Relaxed structures: Sr2Pd3

In Sr2Pd3, every Pd atom was replaced by Ni or Ag. Each began in the structure of Sr2Pd3, and the atoms and the lattice relaxed within its symmetry.

Sr2Pd3 (Immm), relaxed in BEEF-vdW (VASP):
{"group": "Immm", "cell": {"a": 4.713, "b": 5.78, "c": 9.042}, "sites": [["Pd", "2b", 0, 0.5, 0.5], ["Pd", "4g", 0, 0.2591, 0], ["Sr", "4i", 0, 0, 0.3009]]}

Sr2Pd3 (Immm), relaxed in r2SCAN (our DFT code):
{"group": "Immm", "cell": {"a": 4.627, "b": 5.605, "c": 9.004}, "sites": [["Pd", "2b", 0, 0.5, 0.5], ["Pd", "4g", 0, 0.2559, 0], ["Sr", "4i", 0, 0, 0.302]]}

Sr2Pd3 (Immm), relaxed in HSE06 (our DFT code):
{"group": "Immm", "cell": {"a": 4.638, "b": 5.694, "c": 8.966}, "sites": [["Pd", "2b", 0, 0.5, 0.5], ["Pd", "4g", 0, 0.2575, 0], ["Sr", "4i", 0, 0, 0.3007]]}

Sr2Pd3 (Immm), relaxed in AM05 (SIESTA):
{"group": "Immm", "cell": {"a": 4.584, "b": 5.539, "c": 8.997}, "sites": [["Pd", "2b", 0, 0.5, 0.5], ["Pd", "4g", 0, 0.2551, 0], ["Sr", "4i", 0, 0, 0.3026]]}

Sr2Ni3 (Immm), relaxed in HSE06 (our DFT code):
{"group": "Immm", "cell": {"a": 4.241, "b": 5.356, "c": 9.061}, "sites": [["Ni", "2b", 0, 0.5, 0.5], ["Ni", "4g", 0, 0.222, 0], ["Sr", "4i", 0, 0, 0.3091]]}

Sr2Ni3 (Immm), relaxed in AM05 (SIESTA):
{"group": "Immm", "cell": {"a": 4.171, "b": 5.055, "c": 9.236}, "sites": [["Ni", "2b", 0, 0.5, 0.5], ["Ni", "4g", 0, 0.2352, 0], ["Sr", "4i", 0, 0, 0.3081]]}

Sr2Ag3 (Immm), relaxed in HSE06 (our DFT code) (doubtful: it relaxed to a cell whose proportions differ from the given one's by over 8%):
{"group": "Immm", "cell": {"a": 4.745, "b": 6.293, "c": 9.541}, "sites": [["Ag", "2b", 0, 0.5, 0.5], ["Ag", "4g", 0, 0.2667, 0], ["Sr", "4i", 0, 0, 0.2981]]}

Sr2Ag3 (Immm), relaxed in AM05 (SIESTA):
{"group": "Immm", "cell": {"a": 4.855, "b": 5.754, "c": 9.567}, "sites": [["Ag", "2b", 0, 0.5, 0.5], ["Ag", "4g", 0, 0.2569, 0], ["Sr", "4i", 0, 0, 0.3042]]}

Sr2Ag3 (Immm), held on the lattice of Sr2Pd3, relaxed in PBEsol (our DFT code):
{"group": "Immm", "cell": {"a": 4.577, "b": 5.53, "c": 8.943}, "sites": [["Ag", "2b", 0, 0.5, 0.5], ["Ag", "4g", 0, 0.2599, 0], ["Sr", "4i", 0, 0, 0.3022]]}

Sr2Ag3 (Immm), held on the lattice of Sr2Pd3, relaxed in r2SCAN (our DFT code):
{"group": "Immm", "cell": {"a": 4.627, "b": 5.605, "c": 9.004}, "sites": [["Ag", "2b", 0, 0.5, 0.5], ["Ag", "4g", 0, 0.2604, 0], ["Sr", "4i", 0, 0, 0.3017]]}

Sr2Ag3 (Immm), held on the lattice of Sr2Pd3, relaxed in HSE06 (our DFT code):
{"group": "Immm", "cell": {"a": 4.638, "b": 5.694, "c": 8.966}, "sites": [["Ag", "2b", 0, 0.5, 0.5], ["Ag", "4g", 0, 0.262, 0], ["Sr", "4i", 0, 0, 0.3009]]}

Sr2Ag3 (Immm), held on the lattice of Sr2Pd3, relaxed in AM05 (SIESTA):
{"group": "Immm", "cell": {"a": 4.583, "b": 5.539, "c": 8.997}, "sites": [["Ag", "2b", 0, 0.5, 0.5], ["Ag", "4g", 0, 0.2607, 0], ["Sr", "4i", 0, 0, 0.3014]]}
